Relaxed structures: SnSi5

One point defect at a time was put into SnSi5: Sn vacancy (site 1 of 2); Sn vacancy (site 2 of 2); H interstitial. The perfect cell has 36 atoms. Its lattice was held, and the atoms relaxed.

A neutral Sn vacancy (site 1 of 2) in SnSi5 (P3m1), 36-atom cell, relaxed in r2SCAN (VASP):
{"group": "P31m", "cell": {"a": 6.852, "c": 19.731}, "sites": [["Si", "1a", 0, 0, 0.1993], ["Si", "1a", 0, 0, 0.3182], ["Si", "1a", 0, 0, 0.5115], ["Si", "1a", 0, 0, 0.6326], ["Si", "1a", 0, 0, 0.884], ["Si", "2b", "1/3", "2/3", 0.1882], ["Si", "2b", "1/3", "2/3", 0.3111], ["Si", "2b", "1/3", "2/3", 0.5141], ["Si", "2b", "1/3", "2/3", 0.6359], ["Si", "2b", "1/3", "2/3", 0.8577], ["Si", "3c", 0, 0.6638, 0.3526], ["Si", "3c", 0, 0.6644, 0.474], ["Si", "3c", 0, 0.6695, 0.6734], ["Si", "3c", 0, 0.6787, 0.1517], ["Si", "3c", 0, 0.7685, 0.0329], ["Sn", "2b", "1/3", "2/3", 0.9904], ["Sn", "3c", 0, 0.6906, 0.8069]]}

A neutral Sn vacancy (site 1 of 2) in SnSi5 (P3m1), 36-atom cell, relaxed in PBEsol (VASP):
{"group": "P31m", "cell": {"a": 6.838, "c": 19.678}, "sites": [["Si", "1a", 0, 0, 0.1982], ["Si", "1a", 0, 0, 0.3178], ["Si", "1a", 0, 0, 0.5109], ["Si", "1a", 0, 0, 0.6323], ["Si", "1a", 0, 0, 0.8958], ["Si", "2b", "1/3", "2/3", 0.186], ["Si", "2b", "1/3", "2/3", 0.3096], ["Si", "2b", "1/3", "2/3", 0.5148], ["Si", "2b", "1/3", "2/3", 0.6374], ["Si", "2b", "1/3", "2/3", 0.8582], ["Si", "3c", 0, 0.663, 0.3518], ["Si", "3c", 0, 0.6638, 0.4739], ["Si", "3c", 0, 0.6714, 0.6748], ["Si", "3c", 0, 0.6794, 0.1494], ["Si", "3c", 0, 0.7721, 0.0299], ["Sn", "2b", "1/3", "2/3", 0.9907], ["Sn", "3c", 0, 0.6999, 0.8091]]}

A neutral H interstitial in SnSi5 (P3m1), 36-atom cell, relaxed in r2SCAN (VASP):
{"group": "P31m", "cell": {"a": 6.852, "c": 19.731}, "sites": [["H", "1a", 0, 0, 0.7332], ["Si", "1a", 0, 0, 0.0346], ["Si", "1a", 0, 0, 0.1547], ["Si", "1a", 0, 0, 0.3527], ["Si", "1a", 0, 0, 0.4727], ["Si", "1a", 0, 0, 0.6542], ["Si", "2b", "1/3", "2/3", 0.0406], ["Si", "2b", "1/3", "2/3", 0.1588], ["Si", "2b", "1/3", "2/3", 0.3512], ["Si", "2b", "1/3", "2/3", 0.4708], ["Si", "2b", "1/3", "2/3", 0.6659], ["Si", "3c", 0, 0.3316, 0.1946], ["Si", "3c", 0, 0.3321, 0.3145], ["Si", "3c", 0, 0.3356, 0.508], ["Si", "3c", 0, 0.3389, 0.6277], ["Si", "3c", 0, 0.3536, 0.8569], ["Sn", "1a", 0, 0, 0.8315], ["Sn", "2b", "1/3", "2/3", 0.7977], ["Sn", "3c", 0, 0.3404, 0.9874]]}

A neutral H interstitial in SnSi5 (P3m1), 36-atom cell, relaxed in PBEsol (VASP):
{"group": "P31m", "cell": {"a": 6.838, "c": 19.678}, "sites": [["H", "1a", 0, 0, 0.7339], ["Si", "1a", 0, 0, 0.0344], ["Si", "1a", 0, 0, 0.1548], ["Si", "1a", 0, 0, 0.3529], ["Si", "1a", 0, 0, 0.4731], ["Si", "1a", 0, 0, 0.6535], ["Si", "2b", "1/3", "2/3", 0.0416], ["Si", "2b", "1/3", "2/3", 0.16], ["Si", "2b", "1/3", "2/3", 0.3509], ["Si", "2b", "1/3", "2/3", 0.4708], ["Si", "2b", "1/3", "2/3", 0.665], ["Si", "3c", 0, 0.3309, 0.1949], ["Si", "3c", 0, 0.3318, 0.315], ["Si", "3c", 0, 0.3355, 0.5075], ["Si", "3c", 0, 0.339, 0.6274], ["Si", "3c", 0, 0.3558, 0.8568], ["Sn", "1a", 0, 0, 0.8324], ["Sn", "2b", "1/3", "2/3", 0.7964], ["Sn", "3c", 0, 0.3413, 0.9872]]}
